Relaxed structures: K2HgO2

Biaxial strain was applied to K2HgO2 in the (110) plane. Positive strain is tensile. The atoms and the rest of the lattice relaxed, so that the only stress is the imposed one.

K2HgO2 (I4/mmm), relaxed in PBEsol (Quantum ESPRESSO):
{"group": "I4/mmm", "cell": {"a": 3.878, "c": 13.862}, "sites": [["Hg", "2a", 0, 0, 0], ["K", "4e", 0, 0, 0.3305], ["O", "4e", 0, 0, 0.1416]]}

K2HgO2 (I4/mmm), -1% biaxial strain in the (110) plane, relaxed in PBEsol (Quantum ESPRESSO):
{"group": "Fmmm", "cell": {"a": 5.429, "b": 5.518, "c": 13.724}, "sites": [["Hg", "4a", 0, 0, 0], ["K", "8i", 0, 0, 0.3308], ["O", "8i", 0, 0, 0.1427]]}

K2HgO2 (I4/mmm), -2% biaxial strain in the (110) plane, relaxed in PBEsol (Quantum ESPRESSO):
{"group": "Fmmm", "cell": {"a": 5.374, "b": 5.552, "c": 13.585}, "sites": [["Hg", "4a", 0, 0, 0], ["K", "8i", 0, 0, 0.3313], ["O", "8i", 0, 0, 0.1438]]}

K2HgO2 (I4/mmm), -3% biaxial strain in the (110) plane, relaxed in PBEsol (Quantum ESPRESSO):
{"group": "Fmmm", "cell": {"a": 5.319, "b": 5.587, "c": 13.446}, "sites": [["Hg", "4a", 0, 0, 0], ["K", "8i", 0, 0, 0.3318], ["O", "8i", 0, 0, 0.1449]]}

K2HgO2 (I4/mmm), -3% biaxial strain in the (110) plane, other dimensions held, relaxed in PBEsol (Quantum ESPRESSO):
{"group": "Fmmm", "cell": {"a": 5.319, "b": 5.484, "c": 13.446}, "sites": [["Hg", "4a", 0, 0, 0], ["K", "8i", 0, 0, 0.3317], ["O", "8i", 0, 0, 0.1449]]}
